Bi2CrInS5O (P1)

This crystal was modelled from Bi2CrGaO6 (R3) by replacing Ga by In, then replacing 83.3% of the O by S in an ordered pattern.

The DFT code relaxed the cell in r2SCAN, with the DFT code's soft PAW datasets, plane waves to 500 eV, Gaussian smearing of 0.02 eV. A copy was also relaxed with the hybrid HSE06 and PBEsol.

Computing times, on virtual CPUs of a shared Intel Xeon server
Method | k-points | One run
r2SCAN | 5×5×5 | 2.8 min on 8 CPUs
PBEsol | 5×5×5 | 3 min on 4 CPUs
HSE06 | 2×2×2 | 3.5 min on 1 CPU
PBEsol+DMFT (w2dynamics) | 6×6×6 | not given
One run is the wall time to compute the 10-atom cell from scratch, at fixed geometry with those k-points, plus any analysis of its bands, orbitals and charges, which differs between methods. Semilocal runs correct the energies, forces and stresses of HSE06 for a coarse k-mesh, and a single run's time leaves them out. DMFT's k-points and times are for primitive cells, which can have fewer atoms, and one run covers its bands and all the iterations of its loop.

Spin-orbit coupling is left out of the properties listed below, though the crystal holds Bi. The formation energy's elemental references include the S8 molecule. The HSE06 k-mesh is coarse, which can put its gap about 0.1 eV off. Bulk Bi2CrInS5O was computed with parallel spins. At its relaxed geometry under PBEsol, the lower of two antiparallel starts ends within 15 meV per magnetic atom, so the true order is left open.

Method | Band gap (eV) | Formation energy (eV/atom) | Spin moment per atom (μB) | Volume per atom (Å³)
r2SCAN | 1.15 | −0.754 | 0.30 | 22.04
HSE06 | 1.73 | −0.663 | 0.30 | 22.08
PBEsol | 0.69 | −0.599 | 0.30 | 21.06

Dynamical mean-field theory (PBEsol+DMFT in w2dynamics; U = 5.7 eV and J = 0.7 eV on Cr d; a static U of 8 eV on O p and 3 eV on S p) describes the paramagnet at 600 K. Such results depend on U and J, and a gap is typically 0.6 eV off. The paramagnet is an insulator, whose states are 38% Cr d just below the gap and 45% just above. It has a gap of about 1.2 eV and unscreened d moments of up to 3.1 μB.

At 0 K, r2SCAN finds no imaginary vibration at the zone centre. Its r2SCAN energy of mixing from Bi2CrInO6 and Bi2CrInS6 in the R3 structure is +39 meV/atom.

The crystal is triclinic, P1 (No. 1), with a = 6.296 Å, b = 6.669 Å, c = 6.793 Å, α = 113.6°, β = 117.3°, γ = 94.3°. Its sites are S (0.428, 0.204, 0.544), (0.616, 0.108, 0.053), (0.547, 0.699, 0.507), (0.126, 0.615, 0.687), (0.967, 0.670, 0.137); O (0.068, 0.090, 0.682); Cr (0.264, 0.893, 0.577); In (0.808, 0.238, 0.517); Bi (0.977, 0.947, 0.912), (0.515, 0.482, 0.015).